AgInOS (R3m)

AgInOS was modelled from AgGaOSe (R3m; itself made from CdO by substitution) by replacing Se by S, then replacing Ga by In.

Method
Structure relaxed by PBEsol in the program VASP. Relaxed separately: the machine-learned potential MACE-MPA-0.

Computing times, on virtual CPUs of a shared server
Method | k-points | One run
PBEsol (VASP) | 13×13×13 | 2.3 min on 1 CPU
r2SCAN (VASP) | 13×13×13 | 5.9 min on 2 CPUs
MACE-MPA-0 | n/a | under 1 s on 1 CPU
One run is the wall time to compute the 4-atom cell from scratch, at fixed geometry with those k-points, plus any analysis of its bands, orbitals and charges, which differs between methods.

A machine-learned potential finds that this structure, once disturbed, distorts and gains at least 75 meV per atom. The formation energy's elemental references include the S8 molecule.

Structure
The crystal is trigonal, R3m (No. 160, hexagonal axes), with a = 3.515 Å, c = 17.984 Å. Its sites are O 3a (0, 0, 0.7663); In 3a (0, 0, 0.4864); S 3a (0, 0, 0.2458); Ag 3a (0, 0, 0.0016). In has 3 O at 2.25 and 3 S at 2.63 Å; Ag has 3 O at 2.69 and 3 S at 2.59 Å.

Properties
Method | Formation energy (eV/atom) | Volume per atom (Å³) | Highest TO phonon at Γ (cm⁻¹)
PBEsol | −0.608 | 16.03 | 327
MACE-MPA-0 | −0.608 | 16.89 | 308

It has no band gap in PBEsol. Local-orbital BLYP in the program SIESTA disagrees on the volume per atom, giving 18.27 Å³.

Stability
At 0 K, PBEsol finds no imaginary vibration at the zone centre, though local-orbital BLYP in the program SIESTA finds it unstable against strain.